Relaxed structures: TiSi

The amount of Ge in TiSi was varied, by putting it in place of one Si atom in cells of 32, 16 and 8 atoms. In each cell the atoms and the lattice relaxed.

Ge substituting for Si in TiSi (Pnma), 6.25% Ge, relaxed in PBEsol (GPAW):
32
Lattice="-6.4755 0 4.9778 6.4736 0 4.9754 0.0009 7.2568 -4.9766" pbc="T T T"
Si -0.29 6.351 -3.214
Ti 2.084 6.33 -1.851
Si 0.285 4.537 -1.761
Si -2.952 4.537 -0.727
Ti -1.121 2.743 -0.637
Ti -1.14 6.352 -0.642
Ti 1.137 0.907 0.644
Ti 1.135 4.53 0.641
Si 2.949 2.72 0.732
Si 2.942 6.331 0.749
Si -3.525 6.351 0.733
Si -0.291 2.72 1.762
Ti -2.096 4.542 1.849
Ti 4.378 4.529 1.848
Si -0.281 6.348 1.759
Ti -2.099 0.907 1.856
Ti -4.382 2.721 3.139
Ti 2.083 2.741 3.125
Ti 2.092 6.35 3.137
Si 0.287 0.907 3.218
Si 0.284 4.534 3.215
Si -2.955 0.907 4.246
Ge 3.545 0.907 4.204
Si -2.952 4.534 4.25
Ti -1.141 2.719 4.335
Ti -1.122 6.328 4.34
Ti 1.135 0.907 5.623
Ti 1.134 4.541 5.617
Si 2.941 2.74 5.725
Si -0.282 2.723 6.735
Ti -2.077 0.907 6.782
Si 0.283 0.907 8.195

Ge substituting for Si in TiSi (Pnma), 12.5% Ge, relaxed in PBEsol (GPAW):
16
Lattice="0.0011 3.6381 -4.9818 0.0011 -3.6381 -4.9818 -6.4795 0 0.0015" pbc="T T T"
Si -0.284 -0.913 -8.198
Ti -2.072 0.91 -8.153
Ti -4.397 -0.929 -6.825
Si -6.19 0.91 -6.742
Ge -2.931 0.91 -5.752
Si -2.954 -2.729 -5.709
Ti -1.12 -0.93 -5.618
Ti -1.12 2.749 -5.618
Ti -5.348 -2.729 -4.34
Ti -5.345 0.91 -4.333
Si -3.537 -0.925 -4.229
Si -3.537 2.745 -4.229
Si -0.285 -0.906 -3.217
Ti -2.102 0.91 -3.124
Ti -4.398 -0.89 -1.844
Si -6.198 0.91 -1.764

Ge substituting for Si in TiSi (Pnma), 25% Ge, relaxed in PBEsol (GPAW):
8
Lattice="0 3.6472 0 -0.0027 0 4.9943 6.5072 0 -0.0035" pbc="T T T"
Ti 1.13 0.912 0.646
Si 2.943 2.735 0.776
Ti 4.423 0.912 1.821
Si 6.221 2.735 1.77
Ti 2.065 2.735 3.148
Si 0.28 0.912 3.224
Ge 3.558 0.912 4.22
Ti 5.397 2.735 4.358
